Relaxed structures: LiNbO3

In LiNbO3, one Li atom in 8 was replaced by Mg, Zn or Pb. All runs used one cell of 40 atoms, in which the atoms and the lattice relaxed.

Mg substituting for Li in LiNbO3 (R-3), 1 in 8, spin-polarized, relaxed in PBEsol (Quantum ESPRESSO):
{"group": "R3", "cell": {"a": 10.383, "c": 14.117}, "sites": [["Li", "3a", 0, 0, 0.6428], ["Li", "9b", 0.0023, 0.5023, 0.3569], ["Li", "9b", 0.0092, 0.5038, 0.6424], ["Mg", "3a", 0, 0, 0.3538], ["Nb", "3a", 0, 0, 0.1404], ["Nb", "3a", 0, 0, 0.8537], ["Nb", "9b", 0.1662, 0.8323, 0.1891], ["Nb", "9b", 0.1673, 0.832, 0.4791], ["O", "9b", 0.0083, 0.321, 0.5772], ["O", "9b", 0.0085, 0.8193, 0.5794], ["O", "9b", 0.0148, 0.8596, 0.2471], ["O", "9b", 0.0225, 0.6761, 0.0894], ["O", "9b", 0.0229, 0.1769, 0.0874], ["O", "9b", 0.1585, 0.0125, 0.7546], ["O", "9b", 0.1602, 0.4859, 0.0893], ["O", "9b", 0.1755, 0.1535, 0.9113]]}

Zn substituting for Li in LiNbO3 (R-3), 1 in 8, spin-polarized, relaxed in PBEsol (Quantum ESPRESSO):
{"group": "R3", "cell": {"a": 10.386, "c": 14.119}, "sites": [["Li", "3a", 0, 0, 0.6418], ["Li", "9b", 0.0015, 0.5018, 0.3567], ["Li", "9b", 0.0061, 0.5033, 0.6426], ["Nb", "3a", 0, 0, 0.1415], ["Nb", "3a", 0, 0, 0.8537], ["Nb", "9b", 0.1663, 0.8324, 0.1889], ["Nb", "9b", 0.1678, 0.8317, 0.4795], ["O", "9b", 0.0077, 0.3188, 0.5784], ["O", "9b", 0.0078, 0.8199, 0.5788], ["O", "9b", 0.0125, 0.8567, 0.2453], ["O", "9b", 0.0242, 0.177, 0.0872], ["O", "9b", 0.0243, 0.6749, 0.0879], ["O", "9b", 0.1579, 0.0109, 0.7558], ["O", "9b", 0.1598, 0.4858, 0.0888], ["O", "9b", 0.1764, 0.1535, 0.9115], ["Zn", "3a", 0, 0, 0.3588]]}

Pb substituting for Li in LiNbO3 (R-3), 1 in 8, spin-polarized, relaxed in PBEsol (Quantum ESPRESSO):
{"group": "R3", "cell": {"a": 10.516, "c": 14.618}, "sites": [["Li", "3a", 0, 0, 0.6403], ["Li", "9b", 0.001, 0.4886, 0.3579], ["Li", "9b", 0.0262, 0.5107, 0.6452], ["Nb", "3a", 0, 0, 0.1351], ["Nb", "3a", 0, 0, 0.8489], ["Nb", "9b", 0.1621, 0.3356, 0.1879], ["Nb", "9b", 0.1656, 0.8215, 0.4847], ["O", "9b", 0.0029, 0.8208, 0.574], ["O", "9b", 0.0067, 0.3183, 0.5818], ["O", "9b", 0.0131, 0.8547, 0.2336], ["O", "9b", 0.0229, 0.1748, 0.0853], ["O", "9b", 0.0302, 0.6724, 0.0881], ["O", "9b", 0.1294, 0.4572, 0.0926], ["O", "9b", 0.1557, 0.0105, 0.7593], ["O", "9b", 0.1776, 0.149, 0.914], ["Pb", "3a", 0, 0, 0.3623]]}
